Relaxed structures: In2AsSb

In In2AsSb, one In atom in 16 was replaced by Al, Sn or Hg. All runs used one cell of 32 atoms, in which the atoms and the lattice relaxed.

Al substituting for In in In2AsSb (P-4m2), 1 in 16, relaxed in PBE (VASP):
{"group": "Fmm2", "cell": {"a": 17.998, "b": 18.087, "c": 12.825}, "sites": [["Al", "4a", 0, 0, 0.4903], ["As", "8d", 0.1183, 0, 0.3813], ["As", "8d", 0.1262, 0, 0.8749], ["As", "16e", 0.1246, 0.2494, 0.8738], ["In", "4a", 0, 0, 0.9916], ["In", "8b", 0.25, 0.25, 0.4917], ["In", "8c", 0, 0.248, 0.4922], ["In", "8d", 0.2478, 0, 0.4929], ["In", "16e", 0.1234, 0.1241, 0.2609], ["In", "16e", 0.124, 0.1241, 0.7565], ["Sb", "8c", 0, 0.1187, 0.6181], ["Sb", "8c", 0, 0.1259, 0.1237], ["Sb", "16e", 0.2489, 0.125, 0.1259]]}

Sn substituting for In in In2AsSb (P-4m2), 1 in 16, relaxed in PBE (VASP):
{"group": "Fmm2", "cell": {"a": 18.15, "b": 18.237, "c": 12.865}, "sites": [["As", "8d", 0.1245, 0, 0.3739], ["As", "8d", 0.1253, 0, 0.8756], ["As", "16e", 0.1254, 0.2492, 0.8741], ["In", "4a", 0, 0, 0.9924], ["In", "8b", 0.25, 0.25, 0.4924], ["In", "8c", 0, 0.2491, 0.9889], ["In", "8d", 0.25, 0, 0.4939], ["In", "16e", 0.124, 0.1266, 0.2582], ["In", "16e", 0.1263, 0.1238, 0.7589], ["Sb", "8c", 0, 0.1255, 0.1242], ["Sb", "8c", 0, 0.1267, 0.6252], ["Sb", "16e", 0.2494, 0.1251, 0.1253], ["Sn", "4a", 0, 0, 0.4935]]}

Hg substituting for In in In2AsSb (P-4m2), 1 in 16, relaxed in PBE (VASP):
{"group": "Fmm2", "cell": {"a": 18.058, "b": 18.087, "c": 12.907}, "sites": [["As", "8c", 0, 0.1246, 0.8754], ["As", "8c", 0, 0.1254, 0.3747], ["As", "16e", 0.2493, 0.1248, 0.3744], ["Hg", "4a", 0, 0, 0.2621], ["In", "4a", 0, 0, 0.7585], ["In", "8b", 0.25, 0.25, 0.2584], ["In", "8c", 0, 0.2499, 0.2593], ["In", "8d", 0.2487, 0, 0.2571], ["In", "16e", 0.1239, 0.126, 0.4912], ["In", "16e", 0.1257, 0.1238, 0.9915], ["Sb", "8d", 0.1223, 0, 0.1258], ["Sb", "8d", 0.1251, 0, 0.6238], ["Sb", "16e", 0.1249, 0.2492, 0.1255]]}
